Tetragonal Sc4HfTiCo6 from first principles

This crystal was modelled from Sc2ZrCo3 (P4/mmm) by replacing 50% of the Zr by Hf in an ordered pattern, then replacing Zr by Ti.

The DFT code relaxed the cell in r2SCAN, with the DFT code's soft PAW datasets, plane waves to 500 eV, Gaussian smearing of 0.1 eV. A copy was also relaxed with PBEsol and the machine-learned potential SevenNet-0.

Computing times, on virtual CPUs of a shared Intel Xeon server
Method | k-points | One run
r2SCAN | 7×7×7 | 4 min on 2 CPUs
PBEsol | 7×7×7 | 90 s on 4 CPUs
r2SCAN+rVV10 | 7×7×7 | 2.3 min on 2 CPUs
SevenNet-0 | n/a | under 1 s on 1 CPU
PBEsol+DMFT (w2dynamics) | 8×8×8 | not given
One run is the wall time to compute the 12-atom cell from scratch, at fixed geometry with those k-points, plus any analysis of its bands, orbitals and charges, which differs between methods. DMFT's k-points and times are for primitive cells, which can have fewer atoms, and one run covers its bands and all the iterations of its loop.

r2SCAN tends to overstate a metal's moments. The density of states is a broadened average over interpolated bands, and can be 20% or more from the value at the Fermi level itself. The spins were started parallel, and another order may lie lower.

Property | Method and value
Formation energy (eV/atom) | PBEsol gives −0.385, SevenNet-0 gives −0.421
Spin moment per atom (μB) | PBEsol gives 0.18
Volume per atom (Å³) | PBEsol gives 14.41, SevenNet-0 gives 15.03
Density of states within 0.4 eV of E_F (states/eV per atom) | PBEsol gives 0.65
Highest phonon at Γ (cm⁻¹) | PBEsol gives 300, SevenNet-0 gives 211

The hybrid HSE06 in a DFT program has no result, as its electronic state failed the program's own checks. Dynamical mean-field theory (PBEsol+DMFT in w2dynamics; U = 7.3 eV and J = 0.88 eV on Co d; U = 3.7 eV and J = 0.57 eV on Ti d) describes the paramagnet at 600 K. Such results depend on U and J. The paramagnet is a Fermi liquid. It has a mass enhancement of 1.6 and no large unscreened d moment.

At 0 K, r2SCAN finds no imaginary vibration at the zone centre, though SevenNet-0 finds almost no stiffness against one strain.

data_Sc4HfTiCo6
_symmetry_space_group_name_H-M 'I4/mmm'
_symmetry_Int_Tables_number 139
_cell_length_a 4.403
_cell_length_b 4.403
_cell_length_c 18.807
_cell_angle_alpha 90
_cell_angle_beta 90
_cell_angle_gamma 90
loop_
_atom_site_label
_atom_site_fract_x
_atom_site_fract_y
_atom_site_fract_z
Sc1 0 0 0.1677
Sc2 0 0 0.3344
Co1 0 0.5 0.25
Co2 0 0.5 0.0774
Hf1 0 0 0
Ti1 0 0 0.5